Relaxed structures: Hf3Zr2C4N

In Hf3Zr2C4N, one N atom in 4 was replaced by O, P or S. All runs used one cell of 40 atoms, in which the atoms and the lattice relaxed.

Hf3Zr2C4N (R-3m), relaxed in r2SCAN:
{"group": "R-3m", "cell": {"a": 3.288, "c": 40.172}, "sites": [["C", "6c", 0, 0, 0.1005], ["C", "6c", 0, 0, 0.2999], ["Hf", "3a", 0, 0, 0], ["Hf", "6c", 0, 0, 0.3991], ["N", "3b", 0, 0, 0.5], ["Zr", "6c", 0, 0, 0.2011]]}

Hf3Zr2C4N (R-3m), relaxed in PBEsol:
{"group": "R-3m", "cell": {"a": 3.264, "c": 39.855}, "sites": [["C", "6c", 0, 0, 0.1004], ["C", "6c", 0, 0, 0.2999], ["Hf", "3a", 0, 0, 0], ["Hf", "6c", 0, 0, 0.3993], ["N", "3b", 0, 0, 0.5], ["Zr", "6c", 0, 0, 0.2008]]}

Hf3Zr2C4N (R-3m), relaxed in r2SCAN+rVV10:
{"group": "R-3m", "cell": {"a": 3.282, "c": 40.087}, "sites": [["C", "6c", 0, 0, 0.1004], ["C", "6c", 0, 0, 0.2999], ["Hf", "3a", 0, 0, 0], ["Hf", "6c", 0, 0, 0.3991], ["N", "3b", 0, 0, 0.5], ["Zr", "6c", 0, 0, 0.201]]}

O substituting for N in Hf3Zr2C4N (R-3m), 1 in 4, relaxed in r2SCAN:
{"group": "R-3m", "cell": {"a": 6.58, "c": 40.159}, "sites": [["C", "6c", 0, 0, 0.1006], ["C", "6c", 0, 0, 0.2998], ["C", "18h", 0.0001, 0.5001, 0.7001], ["C", "18h", 0.001, 0.5005, 0.1006], ["Hf", "3a", 0, 0, 0], ["Hf", "6c", 0, 0, 0.3992], ["Hf", "9e", 0, 0.5, 0], ["Hf", "18h", 0.0007, 0.5004, 0.399], ["N", "9d", 0, 0.5, 0.5], ["O", "3b", 0, 0, 0.5], ["Zr", "6c", 0, 0, 0.2008], ["Zr", "18h", 0.0048, 0.5024, 0.7983]]}

O substituting for N in Hf3Zr2C4N (R-3m), 1 in 4, relaxed in PBEsol:
{"group": "R-3m", "cell": {"a": 6.533, "c": 39.833}, "sites": [["C", "6c", 0, 0, 0.1005], ["C", "6c", 0, 0, 0.2999], ["C", "18h", 0.0001, 0.5, 0.7001], ["C", "18h", 0.0009, 0.5004, 0.1005], ["Hf", "3a", 0, 0, 0], ["Hf", "6c", 0, 0, 0.3993], ["Hf", "9e", 0, 0.5, 0], ["Hf", "18h", 0.0006, 0.5003, 0.3991], ["N", "9d", 0, 0.5, 0.5], ["O", "3b", 0, 0, 0.5], ["Zr", "6c", 0, 0, 0.2006], ["Zr", "18h", 0.0046, 0.5023, 0.7986]]}

O substituting for N in Hf3Zr2C4N (R-3m), 1 in 4, relaxed in r2SCAN+rVV10:
{"group": "R-3m", "cell": {"a": 6.566, "c": 40.07}, "sites": [["C", "6c", 0, 0, 0.1005], ["C", "6c", 0, 0, 0.2999], ["C", "18h", 0.0001, 0.5001, 0.7001], ["C", "18h", 0.001, 0.5005, 0.1006], ["Hf", "3a", 0, 0, 0], ["Hf", "6c", 0, 0, 0.3992], ["Hf", "9e", 0, 0.5, 0], ["Hf", "18h", 0.0007, 0.5003, 0.399], ["N", "9d", 0, 0.5, 0.5], ["O", "3b", 0, 0, 0.5], ["Zr", "6c", 0, 0, 0.2008], ["Zr", "18h", 0.0047, 0.5023, 0.7984]]}

P substituting for N in Hf3Zr2C4N (R-3m), 1 in 4, relaxed in r2SCAN:
{"group": "R-3m", "cell": {"a": 6.627, "c": 40.546}, "sites": [["C", "6c", 0, 0, 0.0983], ["C", "6c", 0, 0, 0.3004], ["C", "18h", 0.0003, 0.5001, 0.3003], ["C", "18h", 0.0021, 0.5011, 0.9005], ["Hf", "3a", 0, 0, 0], ["Hf", "6c", 0, 0, 0.3985], ["Hf", "9e", 0, 0.5, 0], ["Hf", "18h", 0.0025, 0.5013, 0.3981], ["N", "9d", 0, 0.5, 0.5], ["P", "3b", 0, 0, 0.5], ["Zr", "6c", 0, 0, 0.2012], ["Zr", "18h", 0.0125, 0.5063, 0.7967]]}

P substituting for N in Hf3Zr2C4N (R-3m), 1 in 4, relaxed in PBEsol:
{"group": "R-3m", "cell": {"a": 6.578, "c": 40.213}, "sites": [["C", "6c", 0, 0, 0.1996], ["C", "6c", 0, 0, 0.4019], ["C", "18h", 0.0003, 0.5001, 0.8003], ["C", "18h", 0.0019, 0.501, 0.4006], ["Hf", "3b", 0, 0, 0.5], ["Hf", "6c", 0, 0, 0.1013], ["Hf", "9d", 0, 0.5, 0.5], ["Hf", "18h", 0.0025, 0.5013, 0.8983], ["N", "9e", 0, 0.5, 0], ["P", "3a", 0, 0, 0], ["Zr", "6c", 0, 0, 0.299], ["Zr", "18h", 0.013, 0.5065, 0.2968]]}

P substituting for N in Hf3Zr2C4N (R-3m), 1 in 4, relaxed in r2SCAN+rVV10:
{"group": "R-3m", "cell": {"a": 6.614, "c": 40.459}, "sites": [["C", "6c", 0, 0, 0.0982], ["C", "6c", 0, 0, 0.3004], ["C", "18h", 0.0003, 0.5001, 0.3003], ["C", "18h", 0.0021, 0.5011, 0.9006], ["Hf", "3a", 0, 0, 0], ["Hf", "6c", 0, 0, 0.3985], ["Hf", "9e", 0, 0.5, 0], ["Hf", "18h", 0.0025, 0.5013, 0.3981], ["N", "9d", 0, 0.5, 0.5], ["P", "3b", 0, 0, 0.5], ["Zr", "6c", 0, 0, 0.2012], ["Zr", "18h", 0.0126, 0.5063, 0.7967]]}

S substituting for N in Hf3Zr2C4N (R-3m), 1 in 4, relaxed in r2SCAN:
{"group": "R-3m", "cell": {"a": 6.623, "c": 40.511}, "sites": [["C", "6c", 0, 0, 0.0983], ["C", "6c", 0, 0, 0.3003], ["C", "18h", 0.0002, 0.5001, 0.3002], ["C", "18h", 0.0009, 0.5004, 0.9003], ["Hf", "3a", 0, 0, 0], ["Hf", "6c", 0, 0, 0.3986], ["Hf", "9e", 0, 0.5, 0], ["Hf", "18h", 0.0026, 0.5013, 0.3981], ["N", "9d", 0, 0.5, 0.5], ["S", "3b", 0, 0, 0.5], ["Zr", "6c", 0, 0, 0.2009], ["Zr", "18h", 0.0143, 0.5071, 0.7963]]}

S substituting for N in Hf3Zr2C4N (R-3m), 1 in 4, relaxed in PBEsol:
{"group": "R-3m", "cell": {"a": 6.574, "c": 40.17}, "sites": [["C", "6c", 0, 0, 0.0982], ["C", "6c", 0, 0, 0.3004], ["C", "18h", 0.0002, 0.5001, 0.3003], ["C", "18h", 0.0009, 0.5004, 0.9004], ["Hf", "3a", 0, 0, 0], ["Hf", "6c", 0, 0, 0.3987], ["Hf", "9e", 0, 0.5, 0], ["Hf", "18h", 0.0025, 0.5012, 0.3983], ["N", "9d", 0, 0.5, 0.5], ["S", "3b", 0, 0, 0.5], ["Zr", "6c", 0, 0, 0.2008], ["Zr", "18h", 0.0143, 0.5072, 0.7966]]}

S substituting for N in Hf3Zr2C4N (R-3m), 1 in 4, relaxed in r2SCAN+rVV10:
{"group": "R-3m", "cell": {"a": 6.609, "c": 40.421}, "sites": [["C", "6c", 0, 0, 0.1996], ["C", "6c", 0, 0, 0.4017], ["C", "18h", 0.0002, 0.5001, 0.8003], ["C", "18h", 0.0009, 0.5004, 0.4003], ["Hf", "3b", 0, 0, 0.5], ["Hf", "6c", 0, 0, 0.1014], ["Hf", "9d", 0, 0.5, 0.5], ["Hf", "18h", 0.0026, 0.5013, 0.8981], ["N", "9e", 0, 0.5, 0], ["S", "3a", 0, 0, 0], ["Zr", "6c", 0, 0, 0.2991], ["Zr", "18h", 0.0143, 0.5071, 0.2964]]}
